Relaxed structures from a DFT study of Ba on C's site in C (Fd-3m); neutral

They can include metastable forms, forms that only their symmetry keeps from distorting, and reference structures, such as a clean host or a free molecule. Many lattices were held, and may come from another functional.

A supercell with the defect (1 Ba and 63 C atoms), relaxed in r2SCAN:
64
Lattice="0 0 7.1222 0 -7.1222 0 7.1222 0 0" pbc="T T T"
C 4.01 -6.682 0.44
C 2.266 -4.889 0.4
C 0.45 -3.119 0.44
C 3.997 -3.107 0.441
C 2.296 -1.406 0.431
C 5.78 -1.375 0.4
C 5.681 -4.791 0.519
Ba 0.263 -6.495 0.627
C 3.114 -5.799 1.324
C 1.312 -4.01 1.331
C 3.151 -2.261 1.313
C 6.689 -2.224 1.324
C 4.9 -0.422 1.331
C 4.824 -3.934 1.351
C 1.595 -0.705 1.468
C 6.278 -5.388 1.735
C 2.266 -6.722 2.233
C 3.962 -4.879 2.243
C 2.226 -3.131 2.218
C 5.77 -3.071 2.243
C 0.49 -1.375 2.233
C 4.022 -1.335 2.218
C 5.681 -6.603 2.331
C 0.371 -4.791 2.331
C 1.312 -5.791 3.113
C 3.096 -4.008 3.115
C 1.337 -2.251 3.129
C 4.898 -2.206 3.115
C 3.141 -0.447 3.129
C 6.681 -0.422 3.113
C 4.824 -5.772 3.188
C 6.662 -3.934 3.188
C 0.45 -6.682 4.003
C 3.997 -6.682 4.016
C 2.226 -4.904 3.991
C 0.45 -3.107 4.016
C 4.007 -3.116 4.006
C 2.238 -1.348 3.995
C 5.794 -1.335 3.991
C 5.77 -4.879 4.051
C 3.151 -5.81 4.861
C 6.689 -5.799 4.899
C 1.337 -3.993 4.872
C 4.898 -4.008 4.916
C 6.7 -2.261 4.861
C 3.122 -2.232 4.891
C 1.352 -0.461 4.869
C 4.883 -0.447 4.872
C 2.296 -6.691 5.717
C 5.78 -6.722 5.747
C 0.49 -4.889 5.747
C 0.459 -1.406 5.717
C 4.022 -4.904 5.787
C 2.238 -3.127 5.774
C 5.794 -3.131 5.787
C 4.018 -1.348 5.774
C 1.595 -5.654 6.418
C 6.545 -0.705 6.418
C 4.9 -5.791 6.701
C 3.141 -3.993 6.675
C 6.681 -4.01 6.701
C 1.352 -2.254 6.661
C 4.883 -2.251 6.675
C 3.144 -0.461 6.661

A supercell with the defect (1 Ba and 215 C atoms), relaxed in r2SCAN:
216
Lattice="0 0 10.6834 0 -10.6834 0 10.6834 0 0" pbc="T T T"
C 4.023 -10.252 0.431
C 5.782 -8.454 0.445
C 2.274 -8.447 0.396
C 4.02 -6.667 0.439
C 2.231 -4.905 0.44
C 5.784 -4.893 0.444
C 9.345 -4.892 0.445
C 4.043 -3.153 0.438
C 0.459 -3.132 0.431
C 7.557 -3.129 0.439
C 2.313 -1.422 0.428
C 9.338 -1.384 0.396
C 5.796 -1.341 0.44
C 7.557 -10.23 0.452
C 9.224 -8.333 0.531
C 0.438 -6.666 0.452
C 7.519 -6.628 0.455
Ba 0.259 -10.052 0.631
C 3.127 -9.368 1.315
C 6.66 -9.336 1.347
C 1.305 -7.559 1.338
C 4.891 -7.564 1.334
C 3.116 -5.791 1.332
C 6.651 -5.76 1.339
C 10.226 -5.77 1.347
C 1.344 -4.017 1.332
C 4.91 -4.019 1.331
C 8.455 -4.001 1.334
C 3.18 -2.29 1.316
C 6.682 -2.225 1.332
C 10.258 -2.237 1.315
C 4.907 -0.453 1.332
C 8.45 -0.414 1.338
C 8.359 -7.468 1.368
C 1.604 -0.713 1.464
C 9.829 -8.938 1.745
C 2.274 -10.287 2.235
C 5.782 -10.237 2.229
C 4 -8.463 2.219
C 2.218 -6.682 2.224
C 5.768 -6.665 2.232
C 0.445 -4.892 2.229
C 4.008 -4.902 2.225
C 7.555 -4.878 2.232
C 2.245 -3.14 2.223
C 5.793 -3.117 2.225
C 9.354 -3.11 2.219
C 0.494 -1.384 2.235
C 4.031 -1.355 2.223
C 7.573 -1.327 2.224
C 9.224 -10.152 2.35
C 7.505 -8.421 2.262
C 0.359 -8.333 2.35
C 9.311 -6.614 2.262
C 1.305 -9.345 3.123
C 4.891 -9.348 3.119
C 3.107 -7.573 3.109
C 6.642 -7.546 3.136
C 1.33 -5.78 3.124
C 4.887 -5.784 3.118
C 8.437 -5.751 3.136
C 3.123 -4.017 3.115
C 6.675 -3.996 3.118
C 10.239 -4.001 3.119
C 1.345 -2.258 3.14
C 4.907 -2.232 3.115
C 8.464 -2.216 3.109
C 3.149 -0.455 3.14
C 6.67 -0.44 3.124
C 10.236 -0.414 3.123
C 8.359 -9.315 3.215
C 10.206 -7.468 3.215
C 0.438 -10.23 4.016
C 4.02 -10.244 4.016
C 2.218 -8.459 4.001
C 5.768 -8.451 4.018
C 3.999 -6.679 4.004
C 7.551 -6.66 4.022
C 2.229 -4.899 4.005
C 5.783 -4.892 4.007
C 9.341 -4.878 4.018
C 0.451 -3.129 4.016
C 4.012 -3.121 4.002
C 7.569 -3.108 4.004
C 2.235 -1.345 4.012
C 5.79 -1.338 4.005
C 9.349 -1.327 4.001
C 7.519 -10.228 4.055
C 9.311 -8.421 4.068
C 0.435 -6.628 4.055
C 3.116 -9.351 4.892
C 6.651 -9.344 4.922
C 10.226 -9.336 4.913
C 1.33 -7.559 4.903
C 4.887 -7.565 4.899
C 8.437 -7.546 4.932
C 3.115 -5.789 4.893
C 6.669 -5.779 4.904
C 10.235 -5.76 4.922
C 1.338 -4.014 4.898
C 4.898 -4.007 4.895
C 8.456 -3.996 4.899
C 3.124 -2.233 4.893
C 6.68 -2.224 4.893
C 10.241 -2.225 4.892
C 1.338 -0.448 4.894
C 4.905 -0.447 4.898
C 8.45 -0.44 4.903
C 2.231 -10.242 5.778
C 5.784 -10.239 5.79
C 9.345 -10.237 5.791
C 0.445 -8.454 5.791
C 4.008 -8.458 5.781
C 7.555 -8.451 5.805
C 2.229 -6.678 5.784
C 5.783 -6.675 5.79
C 9.341 -6.665 5.805
C 0.446 -4.893 5.79
C 4.009 -4.9 5.783
C 7.566 -4.892 5.79
C 2.234 -3.125 5.778
C 5.791 -3.118 5.783
C 9.349 -3.117 5.781
C 0.45 -1.341 5.778
C 4.015 -1.343 5.778
C 7.568 -1.338 5.784
C 1.344 -9.35 6.666
C 4.91 -9.352 6.663
C 8.455 -9.348 6.682
C 3.123 -7.568 6.666
C 6.675 -7.565 6.686
C 10.239 -7.564 6.682
C 1.338 -5.784 6.669
C 4.898 -5.788 6.676
C 8.456 -5.784 6.686
C 3.122 -4.012 6.67
C 6.679 -4.007 6.676
C 10.243 -4.019 6.663
C 1.344 -2.24 6.658
C 4.903 -2.231 6.67
C 8.458 -2.232 6.666
C 3.131 -0.454 6.658
C 10.241 -0.453 6.666
C 6.675 -0.447 6.669
C 4.043 -10.245 7.53
C 2.245 -8.46 7.542
C 0.452 -3.153 7.53
C 2.242 -1.351 7.542
C 9.351 -1.355 7.542
C 0.459 -10.252 7.551
C 7.557 -10.244 7.554
C 5.793 -8.458 7.566
C 9.354 -8.463 7.573
C 0.451 -6.667 7.554
C 4.012 -6.681 7.562
C 7.569 -6.679 7.574
C 2.234 -4.905 7.558
C 5.791 -4.9 7.565
C 9.349 -4.902 7.566
C 4.015 -3.125 7.558
C 7.572 -3.121 7.562
C 5.796 -1.343 7.558
C 3.18 -9.367 8.393
C 10.258 -9.368 8.446
C 1.345 -7.543 8.424
C 3.124 -5.79 8.449
C 1.344 -4.024 8.442
C 10.258 -2.29 8.393
C 3.129 -2.239 8.444
C 6.68 -2.233 8.449
C 1.358 -0.468 8.417
C 4.915 -0.454 8.442
C 8.434 -0.455 8.424
C 6.682 -9.351 8.457
C 4.907 -7.568 8.451
C 8.464 -7.573 8.467
C 6.68 -5.789 8.459
C 10.241 -5.791 8.457
C 4.903 -4.012 8.452
C 8.458 -4.017 8.451
C 2.313 -10.255 9.26
C 9.338 -10.287 9.299
C 5.796 -10.242 9.342
C 4.031 -8.46 9.328
C 0.494 -8.447 9.299
C 2.235 -6.671 9.338
C 5.79 -6.678 9.344
C 0.45 -4.905 9.342
C 4.015 -4.905 9.34
C 7.568 -4.899 9.344
C 2.242 -3.141 9.332
C 5.796 -3.125 9.34
C 9.351 -3.14 9.328
C 0.462 -1.422 9.26
C 4.031 -1.351 9.332
C 7.562 -1.345 9.338
C 7.573 -8.459 9.356
C 9.349 -6.682 9.356
C 1.604 -9.218 9.97
C 10.109 -0.713 9.97
C 4.907 -9.35 10.229
C 6.67 -7.559 10.243
C 3.149 -7.543 10.228
C 1.338 -5.789 10.235
C 4.905 -5.784 10.236
C 8.45 -5.78 10.243
C 3.131 -4.024 10.229
C 6.675 -4.014 10.236
C 10.241 -4.017 10.229
C 1.358 -2.265 10.215
C 8.434 -2.258 10.228
C 4.915 -2.24 10.229
C 3.156 -0.468 10.215
C 6.679 -0.448 10.235
C 8.45 -9.345 10.269
C 10.236 -7.559 10.269

A supercell with the defect (1 Ba and 63 C atoms), relaxed in HSE06 with r2SCAN's correction to the forces for the k-mesh:
64
Lattice="0 0 7.0868 0 -7.0868 0 7.0868 0 0" pbc="T T T"
C 3.992 -6.65 0.434
C 2.255 -4.868 0.398
C 0.451 -3.106 0.434
C 3.979 -3.092 0.435
C 2.289 -1.402 0.42
C 5.755 -1.368 0.398
C 5.654 -4.768 0.51
Ba 0.259 -6.459 0.626
C 3.1 -5.769 1.315
C 1.306 -3.991 1.323
C 4.8 -3.913 1.343
C 3.136 -2.249 1.305
C 6.656 -2.213 1.315
C 4.878 -0.419 1.323
C 1.585 -0.698 1.45
C 6.247 -5.36 1.725
C 2.255 -6.687 2.217
C 3.946 -4.857 2.228
C 2.217 -3.116 2.203
C 5.744 -3.059 2.228
C 0.487 -1.368 2.217
C 4.003 -1.33 2.203
C 5.654 -6.574 2.317
C 0.375 -4.768 2.317
C 1.306 -5.762 3.093
C 3.082 -3.987 3.098
C 1.332 -2.239 3.11
C 4.874 -2.195 3.098
C 3.126 -0.445 3.11
C 6.649 -0.419 3.093
C 4.8 -5.742 3.171
C 6.629 -3.913 3.171
C 0.451 -6.65 3.979
C 3.979 -6.65 3.992
C 2.217 -4.882 3.968
C 5.744 -4.857 4.026
C 0.45 -3.092 3.992
C 3.99 -3.103 3.982
C 2.23 -1.343 3.969
C 5.769 -1.33 3.968
C 3.136 -5.78 4.836
C 1.332 -3.975 4.846
C 6.667 -2.249 4.836
C 1.348 -0.461 4.841
C 4.862 -0.445 4.846
C 6.656 -5.769 4.872
C 4.874 -3.987 4.89
C 3.108 -2.221 4.864
C 2.289 -6.664 5.683
C 5.755 -6.687 5.717
C 0.487 -4.868 5.717
C 2.23 -3.116 5.741
C 0.465 -1.402 5.683
C 4.003 -1.343 5.741
C 4.003 -4.882 5.755
C 5.769 -3.116 5.755
C 1.585 -5.635 6.387
C 6.522 -0.698 6.387
C 3.126 -3.975 6.64
C 1.348 -2.244 6.624
C 4.862 -2.239 6.64
C 3.131 -0.461 6.624
C 4.878 -5.762 6.665
C 6.649 -3.991 6.665

A supercell with the defect (1 Ba and 63 C atoms), relaxed in PBEsol with r2SCAN's correction to the forces for the k-mesh:
64
Lattice="0 0 7.1099 0 -7.1099 0 7.1099 0 0" pbc="T T T"
C 4.005 -6.672 0.436
C 2.263 -4.881 0.4
C 0.452 -3.115 0.436
C 3.993 -3.103 0.435
C 2.294 -1.404 0.425
C 5.77 -1.373 0.4
C 5.678 -4.788 0.508
Ba 0.273 -6.493 0.615
C 3.108 -5.788 1.32
C 1.312 -4.004 1.327
C 4.819 -3.929 1.347
C 3.147 -2.257 1.309
C 6.678 -2.219 1.32
C 4.894 -0.422 1.327
C 1.6 -0.71 1.479
C 6.264 -5.374 1.734
C 2.263 -6.708 2.227
C 3.959 -4.874 2.234
C 2.225 -3.127 2.211
C 5.763 -3.069 2.234
C 0.488 -1.373 2.227
C 4.017 -1.335 2.211
C 5.678 -6.6 2.32
C 0.38 -4.788 2.32
C 1.312 -5.781 3.104
C 3.093 -4 3.108
C 1.337 -2.247 3.122
C 4.89 -2.203 3.108
C 3.137 -0.447 3.122
C 6.67 -0.422 3.104
C 4.819 -5.761 3.179
C 6.65 -3.929 3.179
C 0.452 -6.672 3.993
C 3.993 -6.673 4.004
C 2.225 -4.897 3.981
C 5.763 -4.874 4.038
C 0.453 -3.103 4.004
C 4.003 -3.113 3.995
C 2.237 -1.347 3.984
C 5.787 -1.335 3.981
C 3.147 -5.799 4.851
C 6.678 -5.788 4.889
C 1.337 -3.985 4.861
C 4.89 -4 4.905
C 6.688 -2.257 4.851
C 3.117 -2.228 4.88
C 1.35 -0.46 4.859
C 4.875 -0.447 4.861
C 2.294 -6.683 5.704
C 5.77 -6.708 5.735
C 0.488 -4.881 5.735
C 0.463 -1.404 5.704
C 4.017 -4.897 5.773
C 2.237 -3.124 5.761
C 5.787 -3.127 5.773
C 4.013 -1.347 5.761
C 1.6 -5.629 6.398
C 6.519 -0.71 6.398
C 1.35 -2.249 6.648
C 3.139 -0.46 6.648
C 4.894 -5.781 6.686
C 3.137 -3.985 6.661
C 6.67 -4.004 6.686
C 4.875 -2.247 6.661
